Relaxed structures: Ag2TeS3

In Ag2TeS3, one Ag atom in 12 (site 1 of 2) was replaced by Mn or Cd. All runs used one cell of 36 atoms, in which the atoms and the lattice relaxed.

Ag2TeS3 (Cc), relaxed in r2SCAN:
{"group": "Cc", "cell": {"a": 6.835, "b": 11.558, "c": 7.937, "beta": 115.09}, "sites": [["Ag", "4a", 0.2382, 0.2998, 0.4896], ["Ag", "4a", 0.2859, 0.0307, 0.0345], ["S", "4a", 0.3172, 0.2098, 0.8095], ["S", "4a", 0.3668, 0.4788, 0.388], ["S", "4a", 0.3808, 0.1221, 0.352], ["Te", "4a", 0.2666, 0.3544, 0.0035]]}

Ag2TeS3 (Cc), relaxed in r2SCAN+rVV10:
{"group": "Cc", "cell": {"a": 6.792, "b": 11.488, "c": 7.633, "beta": 114.53}, "sites": [["Ag", "4a", 0.0002, 0.2732, 0.5347], ["Ag", "4a", 0.4947, 0.4425, 0.4981], ["S", "4a", 0.2245, 0.3786, 0.8491], ["S", "4a", 0.244, 0.047, 0.8084], ["S", "4a", 0.2707, 0.2643, 0.3769], ["Te", "4a", 0.4874, 0.0984, 0.5097]]}

Mn substituting for Ag (site 1 of 2) in Ag2TeS3 (Cc), 1 in 12, spin-polarized, relaxed in r2SCAN:
36
Lattice="0.1411 -5.7386 7.0611 0.2157 5.8085 7.1175 -10.2392 5.7063 0.0655" pbc="T T T"
S -9.6 5.244 2.25
S -3.035 1.525 2.649
S -6.205 3.12 2.848
Ag -1.629 -0.541 3.498
Ag -4.983 5.183 3.623
Te -8.547 6.914 3.603
Te -5.131 1.252 3.798
Ag -8.596 3.187 3.766
Ag -1.742 3.267 3.932
S -7.823 0.311 5.713
S -0.969 0.531 5.765
S -4.449 6.283 5.883
S -4.676 -1.537 6.004
S -4.348 2.655 6.019
S -8.058 4.317 6.064
S -1.234 4.423 6.124
S -1.005 -3.055 6.262
S -7.736 8.227 6.438
Ag -10.049 0.575 7.043
Mn -6.607 6.128 7.044
Te -6.766 -1.283 7.135
Te 0.032 -1.132 7.147
Ag -3.336 0.631 7.053
Ag 0.058 2.586 7.291
Ag -6.55 2.694 7.331
Te -3.324 4.65 7.301
Ag -3.341 -3.191 7.421
S -6.023 5.208 9.097
S -2.625 -0.4 9.283
S -6.296 1.422 9.527
S -9.686 7.201 9.65
S -9.507 3.106 9.901
S -2.625 3.198 9.879
Ag -8.139 5.133 10.527
Te -1.569 1.243 10.676
Ag -5.052 3.242 10.811

Mn substituting for Ag (site 1 of 2) in Ag2TeS3 (Cc), 1 in 12, spin-polarized, relaxed in PBEsol (doubtful: it relaxed to a cell whose proportions differ from the given one's by over 8%):
36
Lattice="0.3263 -5.5893 6.6562 0.3927 5.6942 6.7414 -10.1817 5.5843 -0.1864" pbc="T T T"
S -9.473 5.043 1.86
S -2.922 1.45 2.353
S -6.067 3.017 2.515
Ag -1.577 -0.545 3.275
Ag -8.436 3.001 3.333
Te -8.462 6.712 3.319
Ag -4.981 5.045 3.394
Te -5.026 1.129 3.553
Ag -1.606 3.095 3.637
S -7.564 0.474 5.186
S -0.813 0.666 5.369
S -4.241 6.262 5.445
S -4.483 -1.409 5.513
S -7.87 4.331 5.473
S -4.132 2.668 5.586
S -1.027 4.374 5.719
S -0.793 -2.93 5.804
S -7.438 8.037 5.843
Ag -9.855 0.613 6.381
Mn -6.395 5.955 6.433
Ag -3.178 0.647 6.595
Te -6.585 -1.172 6.699
Ag 0.346 2.637 6.838
Ag -6.353 2.852 6.772
Ag -3.107 -2.971 6.862
Te 0.14 -1.004 6.865
Te -3.141 4.606 6.936
S -5.756 5.036 8.404
S -2.387 -0.469 8.689
S -6.008 1.344 8.777
S -9.391 7.008 8.841
S -9.141 3.076 9.042
S -2.354 3.135 9.251
Ag -7.902 5.066 9.808
Ag -4.735 3.021 10.117
Te -1.339 1.171 10.167

Mn substituting for Ag (site 1 of 2) in Ag2TeS3 (Cc), 1 in 12, spin-polarized, relaxed in r2SCAN+rVV10:
36
Lattice="0.2744 -5.698 6.8547 0.3431 5.7561 6.9017 -10.1744 5.6661 -0.1309" pbc="T T T"
S -9.486 5.125 1.991
S -2.921 1.44 2.458
S -6.098 2.985 2.574
Ag -1.613 -0.631 3.433
Te -8.449 6.801 3.367
Ag -8.473 3.064 3.522
Ag -4.979 5.036 3.48
Te -5.014 1.162 3.622
Ag -1.641 3.162 3.759
S -7.633 0.406 5.416
S -0.855 0.61 5.559
S -4.288 6.307 5.595
S -4.5 -1.453 5.719
S -4.192 2.7 5.708
S -7.872 4.372 5.704
S -1.077 4.45 5.868
S -0.84 -2.959 5.963
S -7.535 8.233 6.026
Mn -6.448 6.158 6.743
Ag 0.25 -5.009 6.841
Ag -3.247 0.712 6.845
Te -6.598 -1.207 6.854
Te 0.136 -1.055 6.966
Ag -6.401 2.768 7.014
Te -3.183 4.67 7.038
Ag -3.168 -3.08 7.126
Ag 0.211 2.66 7.074
S -5.815 5.078 8.703
S -2.442 -0.483 8.941
S -6.046 1.322 9.096
S -9.43 7.07 9.143
S -9.216 3.019 9.326
S -2.411 3.095 9.451
Ag -7.963 5.025 10.15
Te -1.389 1.161 10.351
Ag -4.816 3.107 10.417

Cd substituting for Ag (site 1 of 2) in Ag2TeS3 (Cc), 1 in 12, relaxed in r2SCAN:
36
Lattice="0.1136 -5.7687 7.0409 0.1529 5.8918 7.145 -10.2072 5.7936 0.1529" pbc="T T T"
S -9.445 5.306 2.221
S -3.032 1.434 2.496
S -6.218 3.134 2.823
Ag -1.432 -0.673 3.342
Te -5.139 1.207 3.631
Ag -5.054 5.243 3.557
Ag -1.812 3.247 3.77
Ag -8.618 3.369 3.82
Te -8.601 7.081 3.901
S -1.036 0.464 5.68
S -7.775 0.596 5.794
S -4.379 6.317 5.854
S -1.274 4.343 6.044
S -4.697 -1.376 6.15
S -7.781 8.498 6.148
S -1.029 -3.112 6.242
S -8.068 4.355 6.203
S -4.486 2.73 6.385
Ag 0.088 -5.249 6.916
Ag -3.257 0.648 7.036
Te -0.033 -1.159 7.113
Cd -6.658 6.51 7.126
Te -3.335 4.598 7.238
Ag -3.387 -3.164 7.326
Te -6.776 -0.939 7.327
Ag -10.033 8.382 7.367
Ag -6.799 2.603 7.573
S -2.656 -0.377 9.329
S -6.074 5.436 9.379
S -9.699 7.365 9.689
S -6.347 1.593 9.864
S -9.507 3.231 10.013
S -2.733 3.22 9.96
Te -1.584 1.288 10.677
Ag -8.353 5.289 10.816
Ag -5.035 3.236 11.207

Cd substituting for Ag (site 1 of 2) in Ag2TeS3 (Cc), 1 in 12, relaxed in PBEsol (doubtful: it relaxed to a cell whose proportions differ from the given one's by over 8%):
36
Lattice="0.3637 -5.648 6.5576 0.3545 5.742 6.635 -10.1923 5.7044 -0.1942" pbc="T T T"
S -9.409 4.927 1.614
S -2.964 1.3 2.165
S -6.073 2.932 2.26
Ag -5.001 4.99 3.125
Ag -1.455 -0.611 3.162
Ag -8.378 3.136 3.319
Te -5.082 1.041 3.411
Ag -1.645 2.961 3.432
Te -8.437 6.816 3.442
S -7.578 0.705 5.127
S -4.223 6.31 5.189
S -0.769 0.635 5.254
S -7.602 8.44 5.406
S -4.479 -1.241 5.462
S -7.823 4.429 5.457
S -1.085 4.374 5.467
S -0.793 -2.942 5.705
S -4.224 2.713 5.665
Ag -3.106 0.678 6.466
Ag 0.208 -4.946 6.621
Cd -6.421 6.584 6.571
Ag -3.152 -2.944 6.679
Te -6.648 -0.892 6.717
Te -3.177 4.614 6.692
Te 0.186 -1.022 6.784
Ag -6.516 2.788 6.769
Ag 0.344 2.84 6.836
S -2.297 -0.52 8.536
S -5.769 5.106 8.534
S -9.325 7.102 8.683
S -5.938 1.441 8.833
S -9.099 3.051 8.905
S -2.283 3.097 8.991
Ag -8.125 5.07 9.879
Te -1.274 1.158 10.002
Ag -4.568 3.038 10.123

Cd substituting for Ag (site 1 of 2) in Ag2TeS3 (Cc), 1 in 12, relaxed in r2SCAN+rVV10:
36
Lattice="0.2868 -5.7356 6.7813 0.3006 5.8211 6.8526 -10.165 5.766 -0.0999" pbc="T T T"
S -9.369 5.081 1.821
S -2.953 1.322 2.279
S -6.121 2.953 2.433
Ag -1.425 -0.697 3.275
Ag -5.035 5.034 3.328
Te -5.066 1.082 3.443
Ag -8.467 3.225 3.527
Ag -1.705 3.065 3.583
Te -8.434 6.942 3.584
S -7.61 0.645 5.393
S -0.854 0.581 5.456
S -4.257 6.34 5.468
S -7.608 8.516 5.649
S -4.49 -1.293 5.728
S -1.122 4.409 5.699
S -7.852 4.457 5.756
S -0.831 -2.983 5.881
S -4.305 2.774 5.91
Ag -3.171 0.726 6.745
Cd -6.491 6.619 6.821
Ag 0.145 -5.007 6.871
Ag -3.201 -3.062 6.95
Te 0.123 -1.06 6.902
Te -6.614 -0.91 6.92
Te -3.202 4.631 6.873
Ag -9.829 8.635 6.979
Ag -6.618 2.709 7.1
S -2.415 -0.502 8.877
S -5.841 5.238 8.877
S -9.394 7.184 9.055
S -6.023 1.458 9.25
S -9.186 3.06 9.309
S -2.41 3.091 9.343
Te -1.358 1.173 10.247
Ag -8.196 5.103 10.308
Ag -4.703 3.12 10.566
